Relaxed structures: Ti2NbPd8

Films of Ti2NbPd8 with (001) faces were cut to different thicknesses. Each has the bulk's composition, and bare surfaces. Indices refer to the conventional cell of the ordered crystal (C2/m). The in-plane lattice was held at the bulk's, and all atoms relaxed.

Ti2NbPd8 (C2/m), relaxed in r2SCAN+D3(BJ)-ATM:
{"group": "C2/m", "cell": {"a": 13.939, "b": 3.951, "c": 6.37, "beta": 109.35}, "sites": [["Nb", "2a", 0, 0, 0], ["Pd", "4i", 0.0401, 0.5, 0.731], ["Pd", "4i", 0.105, 0, 0.453], ["Pd", "4i", 0.1452, 0.5, 0.1967], ["Pd", "4i", 0.1787, 0, 0.9137], ["Ti", "4i", 0.2175, 0.5, 0.6593]]}

The (001) surface of Ti2NbPd8 (C2/m), 6.0 Å film, relaxed in r2SCAN:
11
Lattice="7.2631 -0.0163 0 -1.0724 3.8147 0 0 0 18.4248" pbc="T T F"
Pd 2.567 0.722 6.619
Ti 4.984 1.401 7.353
Pd 0.416 2.175 7.583
Pd 3.03 2.91 8.035
Pd 5.59 3.629 8.563
Nb 1.969 0.554 9.212
Pd 4.54 1.276 9.862
Pd -0.164 2.012 10.39
Pd 2.451 2.747 10.842
Ti 5.145 3.504 11.072
Pd 1.372 0.386 11.806

The (001) surface of Ti2NbPd8 (C2/m), 6.0 Å film, relaxed in PBEsol:
11
Lattice="7.228 -0.004 0 -1.0608 3.7736 0 0 0 18.4248" pbc="T T F"
Pd 2.546 0.716 6.633
Ti 4.969 1.397 7.343
Pd 0.417 2.153 7.59
Pd 3.02 2.885 8.045
Pd 5.566 3.6 8.577
Nb 1.961 0.551 9.212
Pd 4.523 1.271 9.848
Pd -0.159 1.991 10.38
Pd 2.444 2.723 10.835
Ti 5.12 3.475 11.082
Pd 1.375 0.387 11.792

The (001) surface of Ti2NbPd8 (C2/m), 18.0 Å film, relaxed in r2SCAN:
33
Lattice="7.2631 -0.0163 0 -1.0724 3.8147 0 0 0 30.4098" pbc="T T F"
Pd 2.475 0.696 6.588
Ti 4.936 1.388 7.283
Pd 0.331 2.151 7.555
Pd 2.968 2.893 7.982
Pd 5.523 3.611 8.566
Nb 1.896 0.533 9.168
Pd 4.487 1.261 9.72
Pd -0.19 2.005 10.367
Pd 2.435 2.743 10.792
Ti 4.991 3.461 11.227
Pd 1.407 0.395 11.908
Pd 4.447 1.25 12.476
Ti -0.214 1.998 13.152
Pd 2.321 2.711 13.586
Pd 4.958 3.452 14.02
Pd 1.359 0.382 14.685
Nb 3.939 1.107 15.205
Pd 6.518 1.832 15.725
Pd 1.847 2.577 16.39
Pd 4.484 3.319 16.824
Ti 0.828 0.233 17.258
Pd 3.43 0.964 17.934
Pd 6.47 1.819 18.501
Ti 1.814 2.568 19.183
Pd 4.369 3.286 19.618
Pd 0.804 0.226 20.043
Pd 3.39 0.953 20.69
Nb 5.981 1.681 21.242
Pd 1.281 2.418 21.844
Pd 3.837 3.137 22.428
Pd 0.283 0.08 22.855
Ti 2.941 0.827 23.127
Pd 5.403 1.519 23.822

The (001) surface of Ti2NbPd8 (C2/m), 18.0 Å film, relaxed in PBEsol:
33
Lattice="7.228 -0.004 0 -1.0608 3.7736 0 0 0 30.4098" pbc="T T F"
Pd 2.516 0.707 6.643
Ti 4.972 1.398 7.317
Pd 0.391 2.146 7.606
Pd 3.011 2.882 8.044
Pd 5.556 3.598 8.613
Nb 1.944 0.546 9.21
Pd 4.528 1.273 9.76
Pd -0.129 2 10.392
Pd 2.481 2.733 10.831
Ti 5.022 3.448 11.254
Pd 1.452 0.408 11.929
Pd 4.427 1.244 12.495
Ti -0.207 1.978 13.162
Pd 2.316 2.687 13.594
Pd 4.937 3.424 14.037
Pd 1.348 0.379 14.681
Nb 3.921 1.102 15.205
Pd 6.495 1.826 15.729
Pd 1.845 2.555 16.373
Pd 4.466 3.291 16.816
Ti 0.821 0.231 17.247
Pd 3.416 0.96 17.915
Pd 6.39 1.796 18.481
Ti 1.76 2.531 19.156
Pd 4.301 3.245 19.578
Pd 0.744 0.209 20.018
Pd 3.315 0.932 20.65
Nb 5.899 1.658 21.2
Pd 1.226 2.381 21.797
Pd 3.771 3.096 22.366
Pd 0.224 0.063 22.804
Ti 2.871 0.807 23.092
Pd 5.327 1.497 23.767

The (001) surface of Ti2NbPd8 (C2/m), 18.0 Å film, relaxed in r2SCAN+D3(BJ)-ATM:
33
Lattice="7.2437 -0.0159 0 -1.0693 3.8039 0 0 0 30.4098" pbc="T T F"
Pd 2.454 0.69 6.604
Ti 4.914 1.381 7.297
Pd 0.315 2.141 7.573
Pd 2.947 2.881 8.004
Pd 5.497 3.598 8.586
Nb 1.882 0.529 9.186
Pd 4.467 1.256 9.735
Pd -0.197 1.997 10.382
Pd 2.424 2.734 10.808
Ti 4.973 3.45 11.238
Pd 1.402 0.394 11.918
Pd 4.425 1.244 12.482
Ti -0.219 1.991 13.156
Pd 2.31 2.702 13.59
Pd 4.943 3.442 14.022
Pd 1.354 0.381 14.686
Nb 3.928 1.104 15.205
Pd 6.503 1.828 15.724
Pd 1.844 2.571 16.388
Pd 4.477 3.311 16.82
Ti 0.831 0.234 17.254
Pd 3.431 0.964 17.928
Pd 6.454 1.814 18.492
Ti 1.814 2.562 19.172
Pd 4.363 3.279 19.602
Pd 0.809 0.227 20.028
Pd 3.389 0.953 20.675
Nb 5.974 1.679 21.224
Pd 1.29 2.415 21.824
Pd 3.84 3.132 22.406
Pd 0.298 0.084 22.837
Ti 2.942 0.827 23.112
Pd 5.402 1.519 23.806
